Crystal record: KNbO2S (P4mm)

The starting structure is that of KNbO3 (P4mm), with 1/3 of the O replaced by S in one ordered arrangement.

The geometry is from PBE (VASP, 520 eV cutoff) under symmetry constraints. Single-point runs followed with G0W0@PBE (ABINIT) and rSCAN (Quantum ESPRESSO). Values from the machine-learned potential MACE-MPA-0 follow a separate relaxation.

Computing times, on virtual CPUs of a shared server
Method | k-points | One run
PBE (VASP) | 6×6×4 | not given
rSCAN (Quantum ESPRESSO) | 6×6×4 | 7.4 min on 1 CPU
HSE06@PBE (GPAW) | 4×4×2 | not given
G0W0@PBE (ABINIT) | 3×3×2 | not given
MACE-MPA-0 | n/a | under 1 s on 1 CPU
One run is the wall time to compute the 5-atom cell from scratch, at fixed geometry with those k-points, plus any analysis of its bands, orbitals and charges, which differs between methods.

The G0W0@PBE k-mesh misses a band edge, which was reached by a step of 0.42 eV along the PBE bands. The formation energy's elemental references include the S8 molecule.

Property | Method and value
Band gap (eV) | PBE gives 1.66, G0W0@PBE gives 2.91, rSCAN gives 1.99
Formation energy (eV/atom) | PBE gives −2.020, MACE-MPA-0 gives −2.037
Volume per atom (Å³) | PBE gives 18.98, MACE-MPA-0 gives 19.54
Mean static permittivity | PBE gives 219.4
Bulk modulus (GPa) | MACE-MPA-0 gives 64
Mean electronic permittivity | PBE gives 4.67
Shear modulus (GPa) | MACE-MPA-0 gives 32
Debye temperature from elasticity (K) | MACE-MPA-0 gives 379

In PBE the gap is indirect; the valence edge is mainly S p; the conduction edge is mainly Nb d.

At 0 K, PBE finds almost no stiffness against one strain, though local-orbital PBE in the program SIESTA finds no imaginary vibration at the zone centre.

The crystal is tetragonal (P4mm). Its primitive cell in POSCAR format:
KNbO2S
1.0
-3.8486 0 0
0 -3.8486 0
0 0 6.407
O S K Nb
2 1 1 1
Direct
0.5 0 0.9501
0 0.5 0.9501
0 0 0.3785
0.5 0.5 0.6272
0 0 0.0289

K has 4 O at 2.83 and 4 S at 3.15 Å; Nb has 4 O at 1.99 and 1 S at 2.24 Å.